Trigonal NaSbOSe from first principles

This crystal was derived from LiSbOS (R3m; itself made from MgO by substitution) by replacing S by Se, then replacing Li by Na.

The geometry is from PBEsol (VASP, 520 eV cutoff) under symmetry constraints. Single-point runs followed with the hybrid HSE06 (VASP). Values from the machine-learned potential SevenNet-0 follow a separate relaxation.

Computing times, on virtual CPUs of a shared server
Method | k-points | One run
PBEsol (VASP) | 10×10×10 | 69 s on 1 CPU
r2SCAN+D4 (VASP) | 10×10×10 | 13 min on 1 CPU
HSE06 (VASP) | 5×5×5 | 3.8 min on 4 CPUs
SevenNet-0 | n/a | under 1 s on 1 CPU
One run is the wall time to compute the 4-atom cell from scratch, at fixed geometry with those k-points, plus any analysis of its bands, orbitals and charges, which differs between methods.

A machine-learned potential finds that this structure, once disturbed, distorts and gains at least 130 meV per atom. The HSE06 k-mesh misses a band edge, which was reached by a step of 0.54 eV along the PBEsol bands. In PBEsol, the conduction edge lies off the points of symmetry and was only roughly located, which at times puts the electron mass 10% or more off. In PBEsol, the valence edge lies off the points of symmetry and was only roughly located, which at times puts the hole mass 10% or more off.

The crystal is trigonal (R3m). Its primitive cell in JSON:
{"lattice_angstrom": [[-3.7081, 0.0, 0.0], [1.854, -3.2113, 0.0], [1.854, 1.0704, 6.4027]], "species": ["Na", "O", "Se", "Sb"], "fractional": [[0.0337, 0.5169, 0.5506], [0.5188, 0.2594, 0.7782], [0.4836, 0.7418, 0.2254], [0.9638, 0.9819, 0.9458]]}

Property | Method and value
Band gap (eV) | PBEsol gives 1.27, HSE06 gives 1.96
Formation energy (eV/atom) | PBEsol gives −0.908, SevenNet-0 gives −0.832
Volume per atom (Å³) | PBEsol gives 19.06, SevenNet-0 gives 19.69
Harmonic-mean electron mass (m_e) | PBEsol gives 0.301
Harmonic-mean hole mass (m_e) | PBEsol gives 1.13

In PBEsol the gap is indirect; the valence edge is mainly O p, Se p and Sb s.

At 0 K, PBEsol finds it unstable, with imaginary vibration at the zone centre (down to 80i cm⁻¹), though local-orbital WC in the program SIESTA finds no imaginary vibration at the zone centre.